Ni6Ga4MgAl (I4/mmm)

This crystal was built from Ni3Ga2Al (P4/mmm) by replacing 50% of the Al by In in an ordered pattern, then replacing In by Mg.

Our DFT code relaxed the cell in r2SCAN, with our DFT code's soft PAW datasets, plane waves to 500 eV, Gaussian smearing of 0.1 eV. A copy was also relaxed with PBEsol (our DFT code) and the machine-learned potential MACE-MPA-0.

Computing times, on virtual CPUs of a shared AMD EPYC server
Method | k-points | One run
r2SCAN (our DFT code) | 8×8×8 | 1.9 min on 1 CPU
PBEsol (our DFT code) | 8×8×8 | 72 s on 1 CPU
rMS-RPBEl (VASP) | 8×8×8 | not given
r2SCAN (our DFT code, second run) | 8×8×8 | 68 s on 1 CPU
MACE-MPA-0 | n/a | under 1 s on 1 CPU
PBEsol+DMFT (w2dynamics) | 8×8×8 | not given
One run is the wall time to compute the 12-atom cell from scratch, at fixed geometry with those k-points, plus any analysis of its bands, orbitals and charges, which differs between methods. DMFT's k-points and times are for primitive cells, which can have fewer atoms, and one run covers its bands and all the iterations of its loop.

The properties listed below are for a state with no moment on Ni. The density of states is a broadened average over interpolated bands, and can be 20% or more from the value at the Fermi level itself.

Formation energy (eV/atom): r2SCAN gives −0.390, PBEsol gives −0.427, MACE-MPA-0 gives −0.401
Volume per atom (Å³): r2SCAN gives 12.14, PBEsol gives 12.09, MACE-MPA-0 gives 12.61
Bulk modulus (GPa): PBEsol gives 156, MACE-MPA-0 gives 143
Density of states within 0.4 eV of E_F (states/eV per atom): r2SCAN gives 0.50, PBEsol gives 0.51
Shear modulus (GPa): PBEsol gives 54, MACE-MPA-0 gives 43
Debye temperature from elasticity (K): PBEsol gives 384, MACE-MPA-0 gives 344

It has no band gap in r2SCAN, and the states at the Fermi level are mainly Ni d. Dynamical mean-field theory (PBEsol+DMFT in w2dynamics; U = 8.5 eV and J = 0.93 eV on Ni d) describes the paramagnet at 600 K. Such results depend on U and J. The paramagnet is a Fermi liquid. It has a mass enhancement of 1.2 and no large unscreened d moment.

At 0 K, r2SCAN finds no imaginary vibration at the zone centre.

The crystal is tetragonal (I4/mmm). Its primitive cell in POSCAR format:
Ni6Ga4MgAl
1.0
-2.9056 2.9056 0
-2.9056 -2.9056 0
2.9056 0 8.6284
Mg Al Ni Ga
1 1 6 4
Direct
0.25 0.75 0.5
0.75 0.25 0.5
0 0 0
0.5 0.5 0
0.161 0.161 0.3221
0.661 0.661 0.3221
0.339 0.339 0.6779
0.839 0.839 0.6779
0.0829 0.5829 0.1658
0.5829 0.0829 0.1659
0.4171 0.9171 0.8342
0.9171 0.4171 0.8341